Relaxed structures: Si

Hydrostatic pressure was applied to Si. The atoms and the lattice relaxed at each pressure.

Si (Ia-3), relaxed in PBEsol (SIESTA):
{"group": "Ia-3", "cell": {"a": 6.625}, "sites": [["Si", "16c", 0.1475, 0.1475, 0.1475]]}

Si (Ia-3), at 1.5 GPa, relaxed in PBE (ABINIT):
{"group": "Ia-3", "cell": {"a": 6.618}, "sites": [["Si", "16c", 0.1478, 0.1478, 0.1478]]}

Si (Ia-3), at 1.5 GPa, relaxed in WC (GPAW):
{"group": "Ia-3", "cell": {"a": 6.576}, "sites": [["Si", "16c", 0.1472, 0.1472, 0.1472]]}

Si (Ia-3), at 1.5 GPa, relaxed in PBEsol (SIESTA):
{"group": "Ia-3", "cell": {"a": 6.59}, "sites": [["Si", "16c", 0.147, 0.147, 0.147]]}

Si (Ia-3), at 3 GPa, relaxed in PBE (ABINIT):
{"group": "Ia-3", "cell": {"a": 6.582}, "sites": [["Si", "16c", 0.1474, 0.1474, 0.1474]]}

Si (Ia-3), at 3 GPa, relaxed in WC (GPAW):
{"group": "Ia-3", "cell": {"a": 6.542}, "sites": [["Si", "16c", 0.1467, 0.1467, 0.1467]]}

Si (Ia-3), at 3 GPa, relaxed in PBEsol (SIESTA):
{"group": "Ia-3", "cell": {"a": 6.554}, "sites": [["Si", "16c", 0.1464, 0.1464, 0.1464]]}

Si (Ia-3), at 4.5 GPa, relaxed in PBE (ABINIT):
{"group": "Ia-3", "cell": {"a": 6.55}, "sites": [["Si", "16c", 0.1471, 0.1471, 0.1471]]}

Si (Ia-3), at 4.5 GPa, relaxed in WC (GPAW):
{"group": "Ia-3", "cell": {"a": 6.509}, "sites": [["Si", "16c", 0.1461, 0.1461, 0.1461]]}

Si (Ia-3), at 4.5 GPa, relaxed in PBEsol (SIESTA):
{"group": "Ia-3", "cell": {"a": 6.523}, "sites": [["Si", "16c", 0.1459, 0.1459, 0.1459]]}
